Relaxed structures: AlN

A uniaxial stress strained AlN along [0001]. Positive strain is tensile. The atoms and the rest of the lattice relaxed, so that the only stress is the imposed one.

AlN (P63mc), -0.5% uniaxial strain along [0001], relaxed in PBEsol (VASP):
{"group": "P6_3mc", "cell": {"a": 3.117, "c": 4.959}, "sites": [["Al", "2b", "1/3", "2/3", 0.9984], ["N", "2b", "1/3", "2/3", 0.3816]]}

AlN (P63mc), +0.5% uniaxial strain along [0001], relaxed in PBEsol (VASP):
{"group": "P6_3mc", "cell": {"a": 3.11, "c": 5.009}, "sites": [["Al", "2b", "1/3", "2/3", 0.9996], ["N", "2b", "1/3", "2/3", 0.3804]]}

AlN (P63mc), +1% uniaxial strain along [0001], other dimensions held, relaxed in PBEsol (VASP):
{"group": "P6_3mc", "cell": {"a": 3.114, "c": 5.033}, "sites": [["Al", "2b", "1/3", "2/3", 0], ["N", "2b", "1/3", "2/3", 0.38]]}
